Crystal record: NaSb2NbO6 (P4mm)

This crystal was derived from NaBi2NbO6 (P4mm; itself made from SrTiO3 by substitution) by replacing Bi by Sb.

PBE: plane-wave DFT (GPAW), gave the structure
HSE06@PBE: hybrid DFT (GPAW), at the PBE geometry
SevenNet-l3i5: machine-learned potential, relaxed for itself
r2SCAN: meta-GGA DFT (VASP), at the PBE geometry

Computing times, on virtual CPUs of a shared server
Method | k-points | One run
PBE (GPAW) | 7×7×3 | 2.9 min on 2 CPUs
r2SCAN (VASP) | 7×7×3 | not given
HSE06@PBE (GPAW) | 4×4×2 | 3.8 min on 4 CPUs
SevenNet-l3i5 | n/a | under 1 s on 1 CPU
One run is the wall time to compute the 10-atom cell from scratch, at fixed geometry with those k-points, plus any analysis of its bands, orbitals and charges, which differs between methods.

A machine-learned potential finds that this structure, once disturbed, distorts and gains at least 160 meV per atom.

{"space_group": "P4mm (No. 99)", "abc_angstrom": [3.868, 3.868, 10.01], "angles": [90, 90, 90], "sites": [["O", "2c", 0, 0.5, 0.2298], ["O", "1b", 0.5, 0.5, 0.0089], ["O", "2c", 0, 0.5, 0.6773], ["O", "1b", 0.5, 0.5, 0.448], ["Na", "1a", 0, 0, 0.0859], ["Nb", "1b", 0.5, 0.5, 0.2665], ["Sb", "1b", 0.5, 0.5, 0.8115], ["Sb", "1a", 0, 0, 0.5649]]}

Na has 4 O at 2.41 Å; Nb has 5 O at 1.82 to 1.97 Å.

Property | Method and value
Band gap (eV) | PBE gives 0.77, HSE06@PBE gives 1.74, r2SCAN gives 0.99
Formation energy (eV/atom) | PBE gives −1.656, SevenNet-l3i5 gives −1.628
Volume per atom (Å³) | PBE gives 14.97, SevenNet-l3i5 gives 15.92
Harmonic-mean electron mass (m_e) | PBE gives 0.587

In PBE the gap is indirect; the valence edge is mainly O p and Sb s; the conduction edge is mainly Sb p. In VASP, PBE gives a band gap of 0.68 eV. LDA in the program VASP disagrees on the band gap, giving 0.29 eV.

At 0 K, SevenNet-l3i5 finds it unstable, with imaginary vibration at the zone centre (down to 156i cm⁻¹).